Relaxed structures: CrTi5ZrN7

The amount of Fe in CrTi5ZrN7 was varied, by putting it in place of one Ti atom (site 5 of 5) in cells of 28 and 14 atoms. In each cell the atoms and the lattice relaxed.

Fe substituting for Ti (site 5 of 5) in CrTi5ZrN7 (I4mm), 10% Fe, spin-polarized, relaxed in PBEsol:
28
Lattice="0 -3.0089 -3.0089 0 3.0083 -3.0083 14.75 1.5044 1.5044" pbc="T T T"
N 2.003 0 -3.009
Ti 4.075 0 -3.009
N 6.359 0 -3.009
Ti 8.706 0 -3.009
N 10.713 0 -3.009
Fe 12.739 0 -3.009
N 14.708 0 -3.009
Ti 2.025 -1.504 -1.504
N 4.109 -1.504 -1.504
Zr 6.336 -1.504 -1.504
N 8.578 -1.504 -1.504
Cr 10.623 -1.504 -1.504
N 12.604 -1.504 -1.504
Ti 14.62 -1.504 -1.504
Ti 2.029 1.504 -1.504
N 4.094 1.504 -1.504
Zr 6.322 1.504 -1.504
N 8.581 1.504 -1.504
Cr 10.633 1.504 -1.504
N 12.607 1.504 -1.504
Ti 14.624 1.504 -1.504
N 2.002 0 0
Ti 4.077 0 0
N 6.349 0 0
Ti 8.655 0 0
N 10.593 0 0
Ti 12.573 0 0
N 14.665 0 0

Fe substituting for Ti (site 5 of 5) in CrTi5ZrN7 (I4mm), 20% Fe, spin-polarized, relaxed in PBEsol:
14
Lattice="0 3.0063 0 0 0 3.0063 14.6882 1.5031 -1.5031" pbc="T T T"
N 1.982 3.006 0
Ti 4.057 3.006 0
N 6.337 3.006 0
Ti 8.682 3.006 0
N 10.659 3.006 0
Fe 12.631 3.006 0
N 14.604 3.006 0
Ti 2.006 1.503 1.503
N 4.074 1.503 1.503
Zr 6.306 1.503 1.503
N 8.55 1.503 1.503
Cr 10.594 1.503 1.503
N 12.535 1.503 1.503
Ti 14.488 1.503 1.503
